Relaxed structures: HgPbSe2

Biaxial strain was applied to HgPbSe2 in the (110) plane. Positive strain is tensile. Indices refer to the conventional cell of the ordered crystal (P-4m2). The atoms and the rest of the lattice relaxed, so that the only stress is the imposed one.

HgPbSe2 (P-4m2), relaxed in mBEEF (VASP):
{"group": "P-4m2", "cell": {"a": 4.586, "c": 6.595}, "sites": [["Hg", "1c", 0.5, 0.5, 0.5], ["Pb", "1a", 0, 0, 0], ["Se", "2g", 0, 0.5, 0.7174]]}

HgPbSe2 (P-4m2), +1% biaxial strain in the (110) plane, relaxed in HSE06 (our DFT code):
{"group": "C222", "cell": {"a": 6.354, "b": 6.529, "c": 6.689}, "sites": [["Hg", "2c", 0, 0.5, 0.5], ["Pb", "2a", 0, 0, 0], ["Se", "4k", 0.25, 0.25, 0.718]]}

HgPbSe2 (P-4m2), +1% biaxial strain in the (110) plane, relaxed in PBEsol (our DFT code):
{"group": "C222", "cell": {"a": 6.287, "b": 6.467, "c": 6.632}, "sites": [["Hg", "2c", 0, 0.5, 0.5], ["Pb", "2a", 0, 0, 0], ["Se", "4k", 0.25, 0.25, 0.7175]]}

HgPbSe2 (P-4m2), +1% biaxial strain in the (110) plane, relaxed in r2SCAN (our DFT code):
{"group": "C222", "cell": {"a": 6.336, "b": 6.523, "c": 6.694}, "sites": [["Hg", "2c", 0, 0.5, 0.5], ["Pb", "2a", 0, 0, 0], ["Se", "4k", 0.25, 0.25, 0.7182]]}

HgPbSe2 (P-4m2), +1% biaxial strain in the (110) plane, relaxed in mBEEF (VASP):
{"group": "C222", "cell": {"a": 6.381, "b": 6.551, "c": 6.661}, "sites": [["Hg", "2c", 0, 0.5, 0.5], ["Pb", "2a", 0, 0, 0], ["Se", "4k", 0.25, 0.25, 0.7178]]}

HgPbSe2 (P-4m2), +1% biaxial strain in the (110) plane, relaxed in LDA (CP2K):
{"group": "C222", "cell": {"a": 6.2, "b": 6.382, "c": 6.56}, "sites": [["Hg", "2c", 0, 0.5, 0.5], ["Pb", "2a", 0, 0, 0], ["Se", "4k", 0.25, 0.25, 0.7201]]}

HgPbSe2 (P-4m2), +2% biaxial strain in the (110) plane, relaxed in HSE06 (our DFT code):
{"group": "C222", "cell": {"a": 6.239, "b": 6.594, "c": 6.755}, "sites": [["Hg", "2c", 0, 0.5, 0.5], ["Pb", "2a", 0, 0, 0], ["Se", "4k", 0.25, 0.25, 0.7184]]}

HgPbSe2 (P-4m2), +2% biaxial strain in the (110) plane, relaxed in PBEsol (our DFT code):
{"group": "C222", "cell": {"a": 6.167, "b": 6.531, "c": 6.698}, "sites": [["Hg", "2c", 0, 0.5, 0.5], ["Pb", "2a", 0, 0, 0], ["Se", "4k", 0.25, 0.25, 0.718]]}

HgPbSe2 (P-4m2), +2% biaxial strain in the (110) plane, relaxed in r2SCAN (our DFT code):
{"group": "C222", "cell": {"a": 6.213, "b": 6.588, "c": 6.76}, "sites": [["Hg", "2c", 0, 0.5, 0.5], ["Pb", "2a", 0, 0, 0], ["Se", "4k", 0.25, 0.25, 0.7187]]}

HgPbSe2 (P-4m2), +2% biaxial strain in the (110) plane, relaxed in mBEEF (VASP):
{"group": "C222", "cell": {"a": 6.272, "b": 6.615, "c": 6.727}, "sites": [["Hg", "2c", 0, 0.5, 0.5], ["Pb", "2a", 0, 0, 0], ["Se", "4k", 0.25, 0.25, 0.7183]]}

HgPbSe2 (P-4m2), +2% biaxial strain in the (110) plane, relaxed in LDA (CP2K):
{"group": "C222", "cell": {"a": 6.075, "b": 6.445, "c": 6.625}, "sites": [["Hg", "2c", 0, 0.5, 0.5], ["Pb", "2a", 0, 0, 0], ["Se", "4k", 0.25, 0.25, 0.7206]]}

HgPbSe2 (P-4m2), +3% biaxial strain in the (110) plane, relaxed in HSE06 (our DFT code):
{"group": "C222", "cell": {"a": 6.121, "b": 6.658, "c": 6.822}, "sites": [["Hg", "2c", 0, 0.5, 0.5], ["Pb", "2a", 0, 0, 0], ["Se", "4k", 0.25, 0.25, 0.7189]]}

HgPbSe2 (P-4m2), +3% biaxial strain in the (110) plane, relaxed in PBEsol (our DFT code):
{"group": "C222", "cell": {"a": 6.041, "b": 6.595, "c": 6.763}, "sites": [["Hg", "2c", 0, 0.5, 0.5], ["Pb", "2a", 0, 0, 0], ["Se", "4k", 0.25, 0.25, 0.7186]]}

HgPbSe2 (P-4m2), +3% biaxial strain in the (110) plane, relaxed in r2SCAN (our DFT code):
{"group": "C222", "cell": {"a": 6.085, "b": 6.652, "c": 6.827}, "sites": [["Hg", "2c", 0, 0.5, 0.5], ["Pb", "2a", 0, 0, 0], ["Se", "4k", 0.25, 0.25, 0.7192]]}

HgPbSe2 (P-4m2), +3% biaxial strain in the (110) plane, relaxed in mBEEF (VASP):
{"group": "C222", "cell": {"a": 6.158, "b": 6.68, "c": 6.793}, "sites": [["Hg", "2c", 0, 0.5, 0.5], ["Pb", "2a", 0, 0, 0], ["Se", "4k", 0.25, 0.25, 0.7189]]}

HgPbSe2 (P-4m2), +3% biaxial strain in the (110) plane, relaxed in LDA (CP2K):
{"group": "C222", "cell": {"a": 5.944, "b": 6.508, "c": 6.69}, "sites": [["Hg", "2c", 0, 0.5, 0.5], ["Pb", "2a", 0, 0, 0], ["Se", "4k", 0.25, 0.25, 0.7212]]}

HgPbSe2 (P-4m2), +3% biaxial strain in the (110) plane, other dimensions held, relaxed in HSE06 (our DFT code):
{"group": "C222", "cell": {"a": 6.465, "b": 6.658, "c": 6.822}, "sites": [["Hg", "2c", 0, 0.5, 0.5], ["Pb", "2a", 0, 0, 0], ["Se", "4k", 0.25, 0.25, 0.7187]]}

HgPbSe2 (P-4m2), +3% biaxial strain in the (110) plane, other dimensions held, relaxed in PBEsol (our DFT code):
{"group": "C222", "cell": {"a": 6.403, "b": 6.595, "c": 6.763}, "sites": [["Hg", "2c", 0, 0.5, 0.5], ["Pb", "2a", 0, 0, 0], ["Se", "4k", 0.25, 0.25, 0.7181]]}

HgPbSe2 (P-4m2), +3% biaxial strain in the (110) plane, other dimensions held, relaxed in r2SCAN (our DFT code):
{"group": "C222", "cell": {"a": 6.458, "b": 6.652, "c": 6.827}, "sites": [["Hg", "2c", 0, 0.5, 0.5], ["Pb", "2a", 0, 0, 0], ["Se", "4k", 0.25, 0.25, 0.7189]]}

HgPbSe2 (P-4m2), +3% biaxial strain in the (110) plane, other dimensions held, relaxed in mBEEF (VASP):
{"group": "C222", "cell": {"a": 6.486, "b": 6.68, "c": 6.793}, "sites": [["Hg", "2c", 0, 0.5, 0.5], ["Pb", "2a", 0, 0, 0], ["Se", "4k", 0.25, 0.25, 0.719]]}

HgPbSe2 (P-4m2), +3% biaxial strain in the (110) plane, other dimensions held, relaxed in LDA (CP2K):
{"group": "C222", "cell": {"a": 6.319, "b": 6.508, "c": 6.69}, "sites": [["Hg", "2c", 0, 0.5, 0.5], ["Pb", "2a", 0, 0, 0], ["Se", "4k", 0.25, 0.25, 0.7203]]}
